Relaxed structures: RbCdF3

In RbCdF3, one Rb atom in 8 was replaced by K, Sr or Ba. All runs used one cell of 40 atoms, in which the atoms and the lattice relaxed.

RbCdF3 (Pm-3m), relaxed in PBE (GPAW):
{"group": "Pm-3m", "cell": {"a": 4.487}, "sites": [["Cd", "1b", 0.5, 0.5, 0.5], ["F", "3c", 0, 0.5, 0.5], ["Rb", "1a", 0, 0, 0]]}

RbCdF3 (Pm-3m), relaxed in BLYP+D3 (SIESTA):
{"group": "Pm-3m", "cell": {"a": 4.497}, "sites": [["Cd", "1b", 0.5, 0.5, 0.5], ["F", "3c", 0, 0.5, 0.5], ["Rb", "1a", 0, 0, 0]]}

K substituting for Rb in RbCdF3 (Pm-3m), 1 in 8, relaxed in r2SCAN (VASP):
{"group": "Pm-3m", "cell": {"a": 8.849}, "sites": [["Cd", "8g", 0.2497, 0.2497, 0.2497], ["F", "12i", 0, 0.2483, 0.2483], ["F", "12j", 0.2498, 0.2498, 0.5], ["K", "1a", 0, 0, 0], ["Rb", "1b", 0.5, 0.5, 0.5], ["Rb", "3c", 0, 0.5, 0.5], ["Rb", "3d", 0, 0, 0.5]]}

K substituting for Rb in RbCdF3 (Pm-3m), 1 in 8, relaxed in PBE (GPAW):
{"group": "Pm-3m", "cell": {"a": 8.964}, "sites": [["Cd", "8g", 0.2497, 0.2497, 0.2497], ["F", "12i", 0, 0.2483, 0.2483], ["F", "12j", 0.2498, 0.2498, 0.5], ["K", "1a", 0, 0, 0], ["Rb", "1b", 0.5, 0.5, 0.5], ["Rb", "3c", 0, 0.5, 0.5], ["Rb", "3d", 0, 0, 0.5]]}

K substituting for Rb in RbCdF3 (Pm-3m), 1 in 8, relaxed in BLYP+D3 (SIESTA):
{"group": "Pm-3m", "cell": {"a": 8.983}, "sites": [["Cd", "8g", 0.2496, 0.2496, 0.2496], ["F", "12i", 0, 0.2477, 0.2477], ["F", "12j", 0.2499, 0.2499, 0.5], ["K", "1a", 0, 0, 0], ["Rb", "1b", 0.5, 0.5, 0.5], ["Rb", "3c", 0, 0.5, 0.5], ["Rb", "3d", 0, 0, 0.5]]}

Sr substituting for Rb in RbCdF3 (Pm-3m), 1 in 8, relaxed in r2SCAN (VASP):
{"group": "Pm-3m", "cell": {"a": 8.874}, "sites": [["Cd", "8g", 0.2492, 0.2492, 0.2492], ["F", "12i", 0, 0.2281, 0.2281], ["F", "12j", 0.2445, 0.2445, 0.5], ["Rb", "1b", 0.5, 0.5, 0.5], ["Rb", "3c", 0, 0.5, 0.5], ["Rb", "3d", 0, 0, 0.5], ["Sr", "1a", 0, 0, 0]]}

Sr substituting for Rb in RbCdF3 (Pm-3m), 1 in 8, relaxed in PBE (GPAW):
{"group": "Pm-3m", "cell": {"a": 8.992}, "sites": [["Cd", "8g", 0.2491, 0.2491, 0.2491], ["F", "12i", 0, 0.2286, 0.2286], ["F", "12j", 0.2447, 0.2447, 0.5], ["Rb", "1b", 0.5, 0.5, 0.5], ["Rb", "3c", 0, 0.5, 0.5], ["Rb", "3d", 0, 0, 0.5], ["Sr", "1a", 0, 0, 0]]}

Sr substituting for Rb in RbCdF3 (Pm-3m), 1 in 8, relaxed in BLYP+D3 (SIESTA):
{"group": "Pm-3m", "cell": {"a": 9.001}, "sites": [["Cd", "8g", 0.2492, 0.2492, 0.2492], ["F", "12i", 0, 0.2283, 0.2283], ["F", "12j", 0.2455, 0.2455, 0.5], ["Rb", "1b", 0.5, 0.5, 0.5], ["Rb", "3c", 0, 0.5, 0.5], ["Rb", "3d", 0, 0, 0.5], ["Sr", "1a", 0, 0, 0]]}

Ba substituting for Rb in RbCdF3 (Pm-3m), 1 in 8, relaxed in r2SCAN (VASP):
{"group": "Pm-3m", "cell": {"a": 8.899}, "sites": [["Ba", "1a", 0, 0, 0], ["Cd", "8g", 0.2502, 0.2502, 0.2502], ["F", "12i", 0, 0.2331, 0.2331], ["F", "12j", 0.2452, 0.2452, 0.5], ["Rb", "1b", 0.5, 0.5, 0.5], ["Rb", "3c", 0, 0.5, 0.5], ["Rb", "3d", 0, 0, 0.5]]}

Ba substituting for Rb in RbCdF3 (Pm-3m), 1 in 8, relaxed in PBE (GPAW):
{"group": "Pm-3m", "cell": {"a": 9.019}, "sites": [["Ba", "1a", 0, 0, 0], ["Cd", "8g", 0.2502, 0.2502, 0.2502], ["F", "12i", 0, 0.2334, 0.2334], ["F", "12j", 0.2456, 0.2456, 0.5], ["Rb", "1b", 0.5, 0.5, 0.5], ["Rb", "3c", 0, 0.5, 0.5], ["Rb", "3d", 0, 0, 0.5]]}

Ba substituting for Rb in RbCdF3 (Pm-3m), 1 in 8, relaxed in BLYP+D3 (SIESTA):
{"group": "Pm-3m", "cell": {"a": 9.022}, "sites": [["Ba", "1a", 0, 0, 0], ["Cd", "8g", 0.2502, 0.2502, 0.2502], ["F", "12i", 0, 0.2333, 0.2333], ["F", "12j", 0.2462, 0.2462, 0.5], ["Rb", "1b", 0.5, 0.5, 0.5], ["Rb", "3c", 0, 0.5, 0.5], ["Rb", "3d", 0, 0, 0.5]]}
